Relaxed structures: SnGe3Se4

The Ge and Sn atoms of SnGe3Se4 were arranged in different patterns on the sites that they share. All patterns used one cell of 16 atoms with 8 of these sites, and the atoms and the lattice relaxed.

SnGe3Se4 (R3m), relaxed in PBEsol (GPAW):
{"group": "R3m", "cell": {"a": 7.988, "c": 10.12}, "sites": [["Ge", "9b", 0.1668, 0.3335, 0.8357], ["Se", "3a", 0, 0, 0.9713], ["Se", "9b", 0.0075, 0.5038, 0.9728], ["Sn", "3a", 0, 0, 0.4882]]}

SnGe3Se4 (Pm), relaxed in PBEsol (GPAW):
{"group": "Pm", "cell": {"a": 6.93, "b": 3.98, "c": 7.054, "beta": 108.98}, "sites": [["Ge", "1a", 0, 0, 0.0045], ["Ge", "1a", 0.5007, 0, 0.499], ["Ge", "1b", 0.9946, 0.5, 0.4855], ["Se", "1a", 0.2317, 0, 0.6992], ["Se", "1a", 0.755, 0, 0.2251], ["Se", "1b", 0.2276, 0.5, 0.2173], ["Se", "1b", 0.7389, 0.5, 0.7039], ["Sn", "1b", 0.4938, 0.5, 0.9837]]}
